Monoclinic Fe5CoPtNi5 from first principles

Fe5CoPtNi5 was derived from Fe5Pt2Ni5 (C2/m) by replacing 50% of the Pt by Co in an ordered pattern.

How was it computed?
Structure relaxed by PBEsol in the program VASP. Also run on that structure: r2SCAN (VASP). Relaxed separately: the machine-learned potential MACE-MPA-0.

Computing times, on virtual CPUs of a shared Intel Xeon server
Method | k-points | One run
PBEsol (VASP) | 10×10×5 | 5.7 min on 16 CPUs
r2SCAN (VASP) | 10×10×5 | 27 min on 16 CPUs
MACE-MPA-0 | n/a | under 1 s on 1 CPU
One run is the wall time to compute the 12-atom cell from scratch, at fixed geometry with those k-points, plus any analysis of its bands, orbitals and charges, which differs between methods.

The spins were started parallel, and another order may lie lower. The k-mesh alone can make changes of about 3% in the density of states, so its trend here is hardly resolved.

Where are the atoms?
The crystal is monoclinic (Cm). Its primitive cell in POSCAR format:
Fe5CoPtNi5
1.0
5.3426 -1.7916 0.0062
5.3426 1.7916 0.0062
-3.524 0 7.0135
Fe Ni Co Pt
5 5 1 1
Direct
0.0001 0.0001 0.9988
0.0853 0.0853 0.7518
0.9218 0.9218 0.2452
0.2424 0.2424 0.2407
0.7528 0.7528 0.7572
0.5035 0.5035 0.4978
0.3334 0.3334 0.002
0.667 0.667 0.9987
0.4201 0.4201 0.7589
0.5789 0.5789 0.2461
0.1628 0.1628 0.5055
0.832 0.832 0.4974

What is known of its stability?
At 0 K, MACE-MPA-0 finds no imaginary vibration in a supercell of 48 atoms.

What does the calculation predict?
Property | PBEsol | MACE-MPA-0 | r2SCAN
Formation energy (eV/atom) | −0.046 | −0.056 | n/a
Spin moment per atom (μB) | 1.52 | n/a | 1.67
Volume per atom (Å³) | 11.20 | 11.88 | n/a
Bulk modulus (GPa) | n/a | 189 | n/a

It has no band gap in PBEsol, and the states at the Fermi level are mainly Fe d and Ni d.